Relaxed structures from a DFT study of S on O's site in WO3 (P21/c)

They can include metastable forms and reference structures, such as a clean host or a free molecule. Learned potentials proposed many of the starting structures, and made any amorphous part.

A periodic cell (O119SW40, charge +5, atomic moments summing to 0.7 μB), relaxed in r2SCAN:
160
Lattice="5.0934 -10.3897 7.7434 -10.3788 -5.1948 -7.7494 5.4774 -10.3897 -7.7316" pbc="T T T"
W -3.82 -14.342 -13.919
O -6.278 -11.34 -11.576
O -0.979 -16.606 -11.54
S -1.918 -13.864 -11.538
O -2.521 -12.957 -10.41
O -2.601 -17.98 -9.96
O -5.109 -13.202 -9.972
W 1.574 -14.195 -9.94
O 0.032 -13.151 -9.912
O 0.028 -18.387 -9.818
O -2.306 -15.372 -9.522
O -2.257 -10.284 -9.539
W -1.077 -21.928 -9.377
O -2.231 -20.554 -9.394
W -1.029 -16.869 -9.417
O 0.38 -15.743 -9.391
W -6.324 -11.577 -9.411
W -0.954 -11.53 -9.409
O -4.823 -10.572 -9.407
O -7.515 -10.231 -9.446
O -4.898 -15.798 -9.255
W -3.894 -14.36 -9.297
O 0.496 -10.53 -9.291
O 1.588 -19.188 -7.774
O 1.531 -13.97 -7.787
O -3.666 -8.751 -7.803
O -1.118 -22.422 -7.688
O -1.217 -17.173 -7.7
O -6.372 -12.015 -7.71
O -1.199 -12.025 -7.741
O 4.092 -12.038 -7.692
O -6.574 -6.779 -7.676
O -3.764 -13.793 -7.635
O 5.13 -10.176 -6.178
O -0.029 -20.631 -6.093
W 1.459 -19.595 -6.075
O -0.117 -15.389 -6.096
O 5.186 -15.386 -6.084
W 1.42 -14.41 -6.092
O -0.093 -10.18 -6.109
O -5.337 -10.103 -6.096
W 1.431 -9.192 -6.087
W -3.708 -9.095 -6.092
O -5.442 -4.976 -6.077
O 2.625 -21.023 -6.007
O -2.713 -15.763 -6.005
O 2.581 -15.794 -6.028
O -2.678 -10.565 -6.025
O 2.581 -10.594 -6.039
O -8.081 -5.243 -5.797
W -3.876 -14.437 -5.73
O 0.362 -17.997 -5.614
O 0.358 -12.789 -5.605
O 5.607 -12.775 -5.587
O -4.96 -7.566 -5.627
O 0.35 -7.577 -5.569
O 0.369 -23.25 -5.463
W -1.232 -22.132 -5.53
O -2.34 -18.361 -5.541
O 2.977 -18.398 -5.525
W -1.135 -16.991 -5.535
W 4.119 -16.986 -5.516
O -2.333 -13.166 -5.496
O 2.93 -13.216 -5.472
O -4.915 -12.734 -5.485
W -1.151 -11.788 -5.527
W 4.057 -11.832 -5.516
W -6.314 -11.569 -5.534
O 2.955 -7.971 -5.512
O -7.664 -7.948 -5.546
O -2.325 -7.936 -5.522
W -6.473 -6.599 -5.53
W -1.11 -6.513 -5.527
O 2.897 -23.533 -5.137
O 1.347 -19.779 -3.939
O -3.943 -14.703 -3.886
O 1.291 -14.674 -3.913
O 6.645 -14.607 -3.911
O -3.937 -9.389 -3.924
O 1.367 -9.419 -3.921
O -3.959 -4.221 -3.911
O 4.269 -21.617 -3.843
O -1.189 -16.587 -3.83
O 4.094 -16.555 -3.819
O -1.149 -11.375 -3.82
O 4.088 -11.351 -3.818
O -6.449 -11.243 -3.82
O -1.163 -6.134 -3.82
O 2.586 -7.632 -2.255
W 1.355 -19.377 -2.23
W 6.684 -19.319 -2.202
O 5.137 -18.361 -2.15
O -2.791 -18.032 -2.211
O 2.535 -18.009 -2.219
O 7.825 -17.933 -2.23
W 1.206 -14.401 -2.189
W 6.61 -14.172 -2.216
O -5.462 -13.18 -2.191
O 5.094 -13.159 -2.173
O -2.788 -12.807 -2.233
O 2.412 -12.836 -2.195
W -3.886 -9.041 -2.213
W 1.39 -8.976 -2.225
O -2.76 -7.617 -2.235
W 1.277 -3.875 -2.205
O -0.168 -2.792 -2.179
O -2.757 -2.418 -2.23
O -0.174 -18.391 -2.112
W -3.954 -14.151 -2.126
O -0.207 -13.223 -2.141
O -0.149 -7.992 -2.149
O -2.41 -10.22 -1.757
O 8.156 -20.575 -1.689
W -1.404 -16.889 -1.661
W 4.034 -16.784 -1.656
O 0.22 -15.86 -1.661
O -2.432 -15.4 -1.735
O 2.843 -15.391 -1.729
W 3.773 -11.777 -1.686
W -1.2 -11.604 -1.655
O -5.006 -10.588 -1.659
O 2.844 -10.219 -1.697
W -1.278 -6.443 -1.653
O -2.453 -5.041 -1.711
O -5.021 -15.773 -1.619
O 5.536 -15.756 -1.65
O 0.271 -10.58 -1.612
O 0.247 -5.406 -1.647
O -3.911 -13.868 -0.105
O 1.321 -3.577 -0.054
O 6.658 -19.108 -0.028
O 3.926 -17.185 0.047
O 1.298 -14.004 -0.048
O 6.614 -13.93 -0.041
O 3.835 -12.08 0.037
O 1.447 -8.657 -0.042
O -1.361 -6.841 0.045
O -1.383 -12.004 0.062
O -0.195 -10.056 1.622
W 1.221 -3.994 1.648
O 2.381 -15.759 1.732
O 7.712 -15.75 1.72
O 5.015 -15.359 1.654
W 1.194 -14.403 1.658
W 6.528 -14.307 1.66
O 2.423 -10.543 1.692
O 5.007 -10.156 1.671
W 1.492 -8.965 1.677
O 2.416 -5.371 1.704
O 0.112 -12.766 2.113
O 5.417 -12.77 2.135
W -1.145 -11.451 2.137
W 3.849 -11.795 2.213
O 2.86 -7.914 2.212
O 0.194 -7.562 2.169
O 2.704 -13.168 2.25
O 6.443 -14.635 3.829
O 1.224 -9.379 3.832
O 3.897 -11.35 3.911
W 3.83 -11.581 6.093

A periodic cell (O47SW16, charge +6), relaxed in HSE06:
64
Lattice="0 -10.3897 0 10.5708 0 0.0118 5.0934 -5.1948 7.7434" pbc="T T T"
O 3.795 -6.89 0.012
O 9.174 -1.643 0.01
O 4.033 -1.527 0.024
O 6.584 -3.357 0.056
O 10.378 -10.214 1.531
W 1.091 -9 1.531
W 6.53 -9.293 1.637
O 7.753 -5.216 1.629
O 5.185 -5.075 1.617
W 1.279 -4.112 1.646
O 2.428 -10.338 1.716
O 7.812 -10.551 1.786
O 5.114 -10.408 1.817
O 2.444 -5.559 1.805
O 10.373 -5.097 1.792
O 7.858 -7.872 2.005
O 5.152 -7.827 2.013
W 6.582 -3.714 2.029
O 2.677 -2.734 2.012
O 10.674 -2.49 2.035
O 10.575 -7.654 2.12
W 9.352 -11.711 2.218
W 3.679 -11.639 2.171
W 8.969 -6.475 2.169
W 4.139 -6.37 2.168
O 5.309 -2.522 2.249
O 8.008 -2.684 2.322
O 2.278 -8.188 3.033
O 6.549 -9.281 3.815
O 6.497 -4.365 3.848
O 11.84 -4.112 3.826
O 3.675 -11.446 3.896
O 9.425 -11.38 3.91
O 4.107 -6.165 3.902
O 8.962 -6.237 3.891
S 12.08 -7.404 4.143
O 11.015 -8.473 4.643
O 7.566 -12.86 5.412
O 12.978 -7.674 5.4
O 4.898 -13.293 5.474
W 6.524 -9.025 5.518
W 11.758 -3.846 5.54
O 10.208 -13.243 5.632
O 5.079 -7.943 5.643
O 7.876 -7.754 5.646
W 6.417 -3.869 5.57
O 12.871 -12.834 5.704
O 10.649 -5.61 5.808
O 5.33 -10.629 5.854
O 7.953 -10.353 5.925
O 13.285 -5.104 5.93
W 14.522 -11.746 6.023
W 8.991 -11.803 6.062
O 13.286 -10.204 6.082
W 14.524 -6.39 6.108
W 9.006 -6.289 6.09
O 10.606 -10.592 6.246
W 11.796 -9.327 6.222
O 5.45 -5.367 6.24
O 7.977 -4.874 6.193
O 6.425 -13.726 7.625
O 11.618 -14.267 7.655
O 14.446 -11.959 7.727
O 6.45 -9.05 7.675

A periodic cell (O47SW16, charge +5, net moment 1 μB), relaxed in HSE06:
64
Lattice="0 -10.3897 0 10.5708 0 0.0118 5.0934 -5.1948 7.7434" pbc="T T T"
O 3.76 -6.89 0.045
O 9.32 -6.785 0.035
O 4.02 -1.579 0.056
O 6.747 -3.384 0.168
O 10.383 -10.23 1.483
W 1.23 -9.173 1.511
O 5.136 -4.939 1.585
W 1.125 -3.892 1.638
O 5.071 -10.28 1.744
W 6.401 -9.078 1.654
O 10.377 -5.131 1.749
O 7.757 -10.529 1.821
O 2.442 -10.424 1.842
O 2.45 -5.372 1.769
O 7.788 -5.342 1.765
O 5.3 -7.623 2.014
O 10.631 -2.427 2.011
O 8.018 -7.951 2.101
W 4.01 -6.203 2.146
W 6.754 -3.962 2.1
O 2.706 -2.758 2.068
W 3.952 -11.863 2.213
W 9.16 -11.592 2.217
W 9.272 -6.682 2.237
O 10.769 -7.783 2.308
O 5.425 -2.489 2.281
O 8.054 -2.749 2.411
O 2.689 -7.981 2.642
O 6.452 -9.303 3.814
O 11.731 -4.1 3.804
O 3.825 -11.492 3.91
O 9.361 -11.263 3.897
O 9.161 -6.304 3.918
O 4.09 -6.042 3.873
O 6.432 -4.402 3.881
S 3.072 -8.708 3.952
O 12.986 -7.879 5.103
O 7.679 -12.935 5.407
W 6.481 -9.013 5.52
W 11.748 -3.836 5.511
O 5.024 -13.16 5.584
O 10.278 -13.083 5.634
O 12.976 -12.916 5.636
O 10.433 -7.969 5.61
O 4.992 -7.887 5.589
O 7.745 -7.75 5.614
W 6.456 -3.844 5.626
O 7.847 -10.378 5.947
O 13.114 -5.212 5.881
O 5.212 -10.513 5.952
O 13.09 -10.272 5.976
O 10.531 -5.319 5.986
O 7.856 -5.131 6.037
W 9.021 -11.74 6.107
W 14.405 -11.645 6.076
W 9.13 -6.423 6.097
W 14.479 -6.375 6.107
W 11.611 -9.126 6.274
O 5.281 -5.274 6.308
O 10.518 -10.516 6.371
O 6.589 -13.825 7.628
O 11.679 -14.091 7.69
O 6.366 -8.892 7.665
O 14.173 -6.843 7.742

A periodic cell (O47SW16, charge +4), relaxed in HSE06:
64
Lattice="0 -10.3897 0 10.5708 0 0.0118 5.0934 -5.1948 7.7434" pbc="T T T"
O 3.804 -6.877 0.047
O 6.677 -3.405 0.049
O 4.013 -1.581 0.036
O 9.153 -1.632 0.037
O 9.348 -6.817 0.055
W 1.254 -9.109 1.546
O 10.418 -10.21 1.604
O 5.125 -5 1.618
W 1.212 -4.003 1.649
O 5.09 -10.308 1.734
W 6.491 -9.19 1.659
O 7.772 -5.296 1.683
O 7.792 -10.509 1.781
O 2.484 -10.377 1.794
O 2.449 -5.404 1.768
O 10.355 -5.097 1.753
W 6.709 -3.916 1.947
O 7.939 -7.891 2.128
O 5.256 -7.687 2.078
O 2.675 -2.727 2.076
O 10.642 -2.45 2.079
W 3.917 -11.826 2.212
W 9.265 -11.657 2.219
W 9.214 -6.639 2.233
W 4.057 -6.326 2.2
O 5.377 -2.494 2.237
O 10.672 -7.739 2.279
O 8.01 -2.709 2.298
O 2.543 -7.933 2.712
O 6.481 -9.337 3.823
O 6.479 -4.335 3.821
O 11.78 -4.127 3.824
O 3.809 -11.468 3.911
O 9.316 -11.338 3.913
O 9.111 -6.232 3.912
O 4.094 -6.06 3.911
S 2.767 -8.764 4.084
O 13.036 -7.719 5.295
O 7.648 -12.903 5.447
O 4.997 -13.195 5.541
W 6.478 -9.008 5.523
O 10.363 -7.996 5.519
W 11.75 -3.82 5.531
O 10.263 -13.137 5.625
O 5.015 -7.913 5.614
O 7.724 -7.714 5.61
W 6.423 -3.87 5.556
O 12.959 -12.876 5.651
O 5.295 -10.572 5.965
O 7.913 -10.331 5.981
O 10.599 -5.373 5.98
O 7.918 -5.066 6.043
O 13.196 -5.138 5.963
W 8.997 -11.752 6.096
W 14.425 -11.63 6.104
O 13.203 -10.243 6.104
W 11.598 -9.122 6.097
W 9.124 -6.397 6.082
W 14.47 -6.39 6.122
O 10.588 -10.575 6.188
O 5.362 -5.328 6.222
O 6.52 -13.822 7.643
O 11.677 -14.084 7.7
O 6.391 -8.912 7.686

A periodic cell (O47SW16, charge +3, net moment 1 μB), relaxed in HSE06:
64
Lattice="0 -10.3897 0 10.5708 0 0.0118 5.0934 -5.1948 7.7434" pbc="T T T"
O 9.275 -6.819 0.026
O 3.968 -1.606 0.033
O 3.703 -6.896 0.116
O 6.706 -3.436 0.139
O 10.435 -10.284 1.236
W 1.262 -9.227 1.441
O 2.544 -10.465 1.595
O 5.178 -10.325 1.672
W 6.481 -9.101 1.673
O 5.119 -5.13 1.657
O 10.42 -5.101 1.69
W 1.199 -3.911 1.664
O 7.822 -5.293 1.75
W 9.113 -1.404 1.768
O 7.879 -10.446 1.911
O 2.505 -5.324 1.857
O 5.327 -7.67 2.04
W 6.511 -4.109 1.951
O 10.71 -7.767 2.13
O 10.691 -2.405 2.051
W 3.947 -11.809 2.204
O 7.986 -7.886 2.175
W 3.749 -6.635 2.196
W 9.273 -6.642 2.212
O 2.715 -2.726 2.165
O 5.403 -2.497 2.241
O 8.049 -2.686 2.325
O 2.64 -8.003 2.358
O 9.866 -10.921 3.832
O 6.402 -9.321 3.822
O 6.46 -4.327 3.834
O 11.689 -4.137 3.836
O 3.838 -11.352 3.881
S 11.199 -10.147 3.865
O 3.971 -6.252 3.935
O 9.253 -6.267 3.905
O 7.726 -12.84 5.327
W 6.528 -14.106 5.549
O 5.021 -13.121 5.516
W 6.492 -9.041 5.527
O 12.893 -7.752 5.506
W 11.741 -3.826 5.536
O 12.965 -12.904 5.558
O 7.658 -7.685 5.555
O 10.257 -13.075 5.662
O 10.245 -8.015 5.674
O 4.967 -7.949 5.698
O 7.89 -10.349 5.884
W 3.902 -6.395 5.87
O 13.142 -5.156 5.916
O 5.248 -10.523 6.031
O 10.536 -5.321 6.045
O 7.857 -5.092 5.998
W 14.399 -11.613 6.079
O 13.096 -10.318 6.062
W 11.738 -8.929 6.109
W 9.107 -6.413 6.082
O 5.246 -5.304 6.115
W 9.153 -11.632 6.221
O 10.502 -10.533 6.521
O 6.57 -13.816 7.539
O 11.77 -14.062 7.706
O 6.482 -8.879 7.699
O 14.118 -6.875 7.737

A periodic cell (O47SW16, charge +2), relaxed in HSE06:
64
Lattice="0 -10.3897 0 10.5708 0 0.0118 5.0934 -5.1948 7.7434" pbc="T T T"
O 9.261 -6.818 0.037
O 3.98 -1.639 0.006
O 3.698 -6.896 0.129
O 6.677 -3.5 0.067
O 9.082 -1.618 0.059
O 10.44 -10.255 1.284
W 1.276 -9.206 1.498
O 2.584 -10.445 1.564
O 5.163 -10.298 1.631
W 1.23 -3.936 1.643
W 6.485 -9.099 1.651
O 5.138 -5.111 1.686
O 10.44 -5.106 1.663
O 7.846 -10.418 1.849
O 7.847 -5.236 1.755
O 2.535 -5.293 1.855
W 6.518 -4.052 1.869
W 9.176 -11.716 1.992
O 10.698 -2.422 2.002
O 5.334 -7.648 2.057
W 3.939 -11.783 2.19
O 7.969 -7.856 2.183
O 10.695 -7.74 2.16
W 9.263 -6.624 2.214
O 2.72 -2.702 2.166
O 5.421 -2.461 2.194
W 3.783 -6.624 2.272
O 2.641 -7.981 2.392
O 8.051 -2.622 2.383
O 9.801 -10.938 3.713
O 6.388 -9.334 3.805
O 6.464 -4.272 3.829
O 11.679 -4.127 3.823
O 3.876 -11.34 3.87
S 11.374 -10.403 3.876
O 9.235 -6.216 3.904
O 3.967 -6.241 3.968
O 7.712 -12.868 5.386
O 5.001 -13.124 5.525
O 12.977 -12.906 5.547
W 6.482 -9.038 5.51
O 12.904 -7.757 5.521
O 7.661 -7.69 5.523
W 11.749 -3.819 5.525
W 6.49 -3.748 5.541
O 10.241 -8.001 5.601
O 10.262 -13.066 5.654
O 4.971 -7.943 5.694
O 7.871 -10.36 5.864
O 13.119 -5.16 5.924
O 5.257 -10.524 6.04
W 11.701 -8.962 5.971
W 14.445 -6.417 6.05
O 10.52 -5.307 6.042
O 7.83 -5.112 6.024
W 14.402 -11.611 6.089
O 13.128 -10.315 6.06
W 9.095 -6.403 6.065
O 5.23 -5.296 6.142
W 9.124 -11.65 6.235
O 10.464 -10.524 6.497
O 6.539 -13.816 7.583
O 11.762 -14.017 7.689
O 6.515 -8.879 7.681

A periodic cell (O47SW16), relaxed in HSE06:
64
Lattice="0 -10.3897 0 10.5708 0 0.0118 5.0934 -5.1948 7.7434" pbc="T T T"
O 4.036 -1.59 0.032
O 9.175 -1.593 0.027
O 9.378 -6.862 0.077
O 3.806 -6.84 0.057
O 6.628 -3.506 0.059
O 2.518 -10.495 1.494
O 10.362 -10.236 1.52
W 1.261 -9.209 1.516
O 5.095 -10.234 1.706
W 6.53 -9.144 1.661
O 7.783 -5.328 1.707
O 5.08 -5.062 1.672
O 10.379 -5.052 1.729
W 1.24 -3.946 1.656
O 7.768 -10.491 1.751
O 2.481 -5.291 1.763
W 6.54 -4.04 1.753
O 5.396 -7.613 2.091
O 2.714 -2.696 2.131
O 10.689 -2.408 2.095
W 3.943 -11.77 2.2
W 9.174 -11.761 2.212
O 2.699 -7.962 2.205
O 8.024 -7.919 2.157
O 10.731 -7.683 2.21
W 3.862 -6.606 2.198
W 9.268 -6.621 2.215
O 5.4 -2.439 2.231
O 8.018 -2.726 2.262
O 6.476 -9.324 3.814
O 6.486 -4.266 3.81
O 11.766 -4.106 3.833
O 3.821 -11.333 3.889
O 9.239 -11.345 3.908
S 11.795 -10.03 3.921
O 3.907 -6.219 3.9
O 9.185 -6.214 3.91
O 4.953 -13.159 5.501
O 7.647 -12.845 5.469
W 6.456 -8.987 5.523
W 6.449 -3.768 5.507
W 11.751 -3.77 5.541
O 10.255 -13.108 5.625
O 12.938 -12.803 5.612
O 4.948 -7.956 5.609
O 10.242 -7.948 5.618
O 7.641 -7.637 5.59
O 12.908 -7.635 5.556
W 11.735 -8.956 5.785
O 5.323 -10.554 5.997
O 7.889 -10.262 5.971
O 10.581 -5.312 6.009
O 7.89 -5.061 6.045
O 13.186 -5.05 5.974
W 9.123 -11.587 6.126
W 14.417 -11.581 6.137
W 9.124 -6.377 6.081
W 14.419 -6.39 6.081
O 5.298 -5.336 6.078
O 10.531 -10.526 6.348
O 13.248 -10.245 6.308
O 6.42 -13.852 7.594
O 11.711 -14.005 7.697
O 6.409 -8.831 7.688

A periodic cell (O47SW16, charge +1, net moment 1 μB), relaxed in HSE06:
64
Lattice="0 -10.3897 0 10.5708 0 0.0118 5.0934 -5.1948 7.7434" pbc="T T T"
O 9.177 -1.571 0.025
O 3.796 -6.831 0.053
O 9.356 -6.833 0.056
O 6.635 -3.486 0.083
O 2.521 -10.498 1.487
W 1.269 -9.212 1.518
O 10.375 -10.237 1.556
W 6.518 -9.142 1.646
W 1.228 -3.945 1.646
O 5.1 -10.249 1.68
O 7.779 -5.321 1.712
O 5.09 -5.065 1.694
O 10.382 -5.069 1.719
O 7.773 -10.489 1.764
O 2.486 -5.302 1.777
W 6.536 -4.064 1.848
O 8.022 -7.913 2.138
O 5.381 -7.619 2.061
O 2.717 -2.702 2.115
O 10.682 -2.417 2.068
W 3.946 -11.782 2.179
W 9.161 -11.76 2.207
O 2.69 -7.986 2.236
O 10.73 -7.7 2.225
W 3.835 -6.616 2.204
W 9.278 -6.634 2.215
O 5.405 -2.447 2.231
O 8.017 -2.728 2.279
O 6.464 -9.315 3.804
O 6.496 -4.266 3.828
O 11.754 -4.1 3.822
O 3.808 -11.323 3.862
O 9.277 -11.33 3.902
S 11.801 -10.127 3.945
O 3.923 -6.235 3.905
O 9.169 -6.218 3.907
O 4.944 -13.144 5.478
O 7.636 -12.825 5.467
W 6.463 -8.992 5.513
W 11.751 -3.782 5.531
W 6.438 -3.735 5.54
O 10.249 -13.112 5.634
O 12.936 -12.811 5.604
O 4.951 -7.95 5.619
O 10.242 -7.991 5.57
O 7.638 -7.625 5.577
O 12.903 -7.644 5.574
O 7.892 -10.261 5.95
O 13.199 -5.059 5.946
O 5.309 -10.553 5.979
W 11.719 -8.881 5.961
O 10.586 -5.337 5.982
W 9.132 -11.588 6.127
W 14.406 -11.577 6.115
W 9.093 -6.352 6.061
W 14.454 -6.375 6.08
O 5.323 -5.32 6.096
O 7.906 -5.024 6.061
O 13.227 -10.23 6.22
O 10.534 -10.515 6.35
O 6.411 -13.837 7.594
O 11.718 -14.024 7.681
O 6.417 -8.849 7.679
O 9.133 -6.805 7.744

A periodic cell (O47SW16, charge +6), relaxed in DD-RSH-CAM:
64
Lattice="0 -10.3897 0 10.5708 0 0.0118 5.0934 -5.1948 7.7434" pbc="T T T"
O 3.784 -6.823 0.004
O 6.614 -3.403 0.042
O 4.035 -1.474 0.021
W 1.09 -9.012 1.536
O 10.443 -10.277 1.561
W 6.531 -9.301 1.643
O 5.267 -5.135 1.624
O 7.818 -5.159 1.691
W 1.286 -4.122 1.661
O 7.863 -10.477 1.837
O 2.474 -10.305 1.755
O 10.431 -5.152 1.841
O 5.165 -10.447 1.865
O 2.502 -5.512 1.855
O 5.099 -7.865 1.966
O 7.807 -7.814 1.966
W 6.572 -3.707 2.018
O 2.633 -2.685 1.981
O 10.614 -2.54 2.002
O 10.526 -7.711 2.073
W 9.349 -11.727 2.217
W 3.677 -11.636 2.167
W 8.968 -6.481 2.175
W 4.171 -6.374 2.17
O 5.27 -2.57 2.186
O 7.942 -2.618 2.292
O 2.236 -8.164 3.031
O 6.534 -9.203 3.833
O 6.475 -4.308 3.848
O 11.823 -4.056 3.846
O 3.685 -11.501 3.882
O 9.437 -11.436 3.9
O 8.97 -6.308 3.89
O 4.152 -6.211 3.891
S 12.101 -7.395 4.161
O 11.023 -8.421 4.659
O 7.593 -12.896 5.449
O 13.02 -7.709 5.374
O 4.926 -13.25 5.514
W 6.528 -9.015 5.529
W 6.404 -3.864 5.568
W 11.761 -3.84 5.551
O 10.24 -13.209 5.69
O 12.905 -12.876 5.738
O 5.11 -7.918 5.707
O 7.894 -7.781 5.692
O 5.291 -10.588 5.827
O 10.609 -5.58 5.79
O 7.926 -10.378 5.865
O 13.254 -5.148 5.871
W 14.521 -11.724 6.022
O 13.227 -10.246 5.996
W 8.982 -11.799 6.062
W 14.513 -6.388 6.103
W 8.998 -6.293 6.088
O 7.926 -4.922 6.15
O 10.565 -10.551 6.218
W 11.78 -9.339 6.202
O 5.403 -5.332 6.216
O 6.446 -13.77 7.639
O 11.63 -14.326 7.671
O 14.441 -11.885 7.715
O 6.455 -9.115 7.699
O 14.244 -6.783 7.744

A periodic cell (O47SW16, charge +5, net moment 1 μB), relaxed in DD-RSH-CAM:
64
Lattice="0 -10.3897 0 10.5708 0 0.0118 5.0934 -5.1948 7.7434" pbc="T T T"
O 3.737 -6.833 0.041
O 9.315 -6.693 0.02
O 4.032 -1.5 0.044
O 6.769 -3.455 0.169
O 10.447 -10.288 1.512
W 1.249 -9.192 1.515
O 5.186 -4.992 1.606
W 1.12 -3.896 1.645
W 6.4 -9.083 1.658
O 5.125 -10.32 1.809
O 2.496 -5.336 1.829
O 7.837 -5.289 1.841
O 10.43 -5.176 1.81
O 7.811 -10.475 1.87
O 2.491 -10.39 1.869
O 7.99 -7.904 2.033
O 5.255 -7.67 1.963
O 2.664 -2.714 2.007
O 10.576 -2.481 1.957
W 4.023 -6.209 2.144
W 6.755 -3.948 2.106
W 9.158 -11.591 2.216
O 10.743 -7.82 2.244
W 9.277 -6.691 2.23
O 5.372 -2.534 2.218
W 3.944 -1.48 2.204
O 8.001 -2.694 2.38
O 2.651 -7.975 2.674
O 6.459 -9.21 3.829
O 11.729 -4.011 3.818
O 3.814 -11.564 3.898
O 9.378 -11.322 3.887
O 9.161 -6.398 3.91
O 4.119 -6.101 3.861
O 6.405 -4.332 3.881
S 3.111 -8.681 3.954
O 13.026 -7.918 5.122
O 7.737 -12.998 5.446
W 6.481 -9.003 5.532
W 11.751 -3.829 5.52
O 5.085 -13.095 5.631
W 6.451 -3.835 5.631
O 10.334 -13.027 5.697
O 13.024 -12.969 5.698
O 10.485 -7.916 5.656
O 5.036 -7.838 5.656
O 7.786 -7.806 5.686
O 13.067 -5.259 5.82
O 5.148 -10.457 5.891
O 7.796 -10.432 5.889
O 13.025 -10.315 5.923
O 10.469 -5.267 5.924
O 7.797 -5.192 5.981
W 9.007 -11.739 6.108
W 14.391 -11.624 6.066
W 9.12 -6.411 6.089
W 14.464 -6.357 6.098
O 10.453 -10.457 6.337
W 11.603 -9.134 6.273
O 5.217 -5.212 6.272
O 6.616 -13.89 7.634
O 11.668 -14.171 7.702
O 6.36 -8.979 7.68
O 14.147 -6.78 7.726

A periodic cell (O47SW16, charge +4), relaxed in DD-RSH-CAM:
64
Lattice="0 -10.3897 0 10.5708 0 0.0118 5.0934 -5.1948 7.7434" pbc="T T T"
O 3.788 -6.813 0.04
O 9.351 -6.735 0.045
O 9.13 -1.573 0.017
O 4.028 -1.509 0.027
O 6.688 -3.464 0.052
O 10.483 -10.264 1.638
W 1.271 -9.122 1.558
O 5.184 -5.055 1.641
W 6.497 -9.196 1.666
W 1.217 -4.009 1.659
O 5.152 -10.355 1.796
O 7.85 -10.449 1.829
O 2.542 -10.333 1.821
O 2.497 -5.362 1.827
O 7.825 -5.234 1.752
O 10.411 -5.143 1.811
O 5.207 -7.732 2.026
W 6.713 -3.901 1.96
O 2.625 -2.672 2.019
O 10.582 -2.499 2.024
O 7.907 -7.839 2.058
W 3.908 -11.831 2.207
W 9.268 -11.66 2.212
O 10.642 -7.777 2.224
W 9.217 -6.649 2.224
W 4.075 -6.331 2.197
O 5.316 -2.546 2.184
O 7.949 -2.645 2.262
O 2.509 -7.912 2.734
O 6.486 -9.249 3.831
O 6.461 -4.271 3.826
O 11.776 -4.042 3.836
O 3.8 -11.534 3.901
O 9.33 -11.404 3.899
O 9.108 -6.318 3.903
O 4.125 -6.117 3.9
S 2.756 -8.755 4.071
O 13.061 -7.754 5.303
O 7.702 -12.964 5.493
W 6.474 -8.999 5.53
W 11.752 -3.811 5.538
O 5.051 -13.143 5.588
O 10.406 -7.948 5.565
W 6.42 -3.864 5.566
O 10.317 -13.084 5.684
O 13.004 -12.923 5.711
O 5.046 -7.88 5.666
O 7.757 -7.765 5.679
O 5.245 -10.527 5.913
O 7.865 -10.381 5.92
O 10.54 -5.321 5.925
O 13.149 -5.184 5.902
O 7.86 -5.127 5.993
W 8.988 -11.748 6.095
W 14.417 -11.615 6.098
O 13.156 -10.277 6.06
W 11.594 -9.125 6.101
W 9.119 -6.394 6.075
W 14.454 -6.381 6.106
O 10.534 -10.523 6.154
O 5.302 -5.28 6.187
O 11.67 -14.164 7.711
O 6.537 -13.88 7.657
O 6.386 -8.993 7.701

A periodic cell (O47SW16, charge +3, net moment 1 μB), relaxed in DD-RSH-CAM:
64
Lattice="0 -10.3897 0 10.5708 0 0.0118 5.0934 -5.1948 7.7434" pbc="T T T"
O 9.285 -6.74 0.022
O 3.97 -1.522 0.028
O 3.682 -6.841 0.119
O 6.726 -3.504 0.14
O 10.49 -10.337 1.242
W 1.269 -9.241 1.441
O 2.587 -10.419 1.654
O 5.228 -10.366 1.74
W 6.489 -9.115 1.678
O 5.179 -5.183 1.684
W 1.204 -3.922 1.669
W 9.102 -1.394 1.741
O 7.873 -5.243 1.815
O 10.475 -5.149 1.755
O 7.929 -10.398 1.943
O 2.56 -5.269 1.916
O 5.279 -7.722 1.991
W 6.518 -4.116 1.957
O 10.635 -2.452 2.001
O 7.944 -7.837 2.111
O 10.659 -7.815 2.075
O 2.669 -2.674 2.108
W 3.944 -11.816 2.199
W 9.268 -6.654 2.205
W 3.751 -6.635 2.192
O 5.349 -2.547 2.178
O 2.595 -7.947 2.309
O 8.003 -2.629 2.286
O 9.896 -10.926 3.809
O 6.41 -9.246 3.837
O 6.444 -4.254 3.838
O 11.685 -4.049 3.847
O 3.841 -11.434 3.877
S 11.188 -10.11 3.862
O 9.25 -6.352 3.9
O 3.988 -6.324 3.928
O 7.77 -12.889 5.371
W 6.495 -9.037 5.536
O 12.942 -7.808 5.537
W 11.743 -3.817 5.545
W 6.531 -14.103 5.562
O 5.073 -13.075 5.569
O 13.008 -12.955 5.627
O 7.702 -7.739 5.622
O 10.302 -13.023 5.713
O 10.297 -7.96 5.723
O 7.846 -10.397 5.842
O 5.021 -7.898 5.754
W 3.893 -6.391 5.858
O 13.092 -5.207 5.851
O 7.808 -5.145 5.941
O 5.195 -10.476 5.978
O 13.052 -10.369 6.02
O 10.482 -5.271 5.99
W 14.39 -11.601 6.078
W 11.742 -8.933 6.114
W 9.099 -6.401 6.08
O 5.183 -5.257 6.08
W 9.14 -11.625 6.235
O 10.444 -10.488 6.492
O 6.597 -13.879 7.543
O 11.755 -14.141 7.717
O 6.475 -8.961 7.713
O 14.093 -6.823 7.721
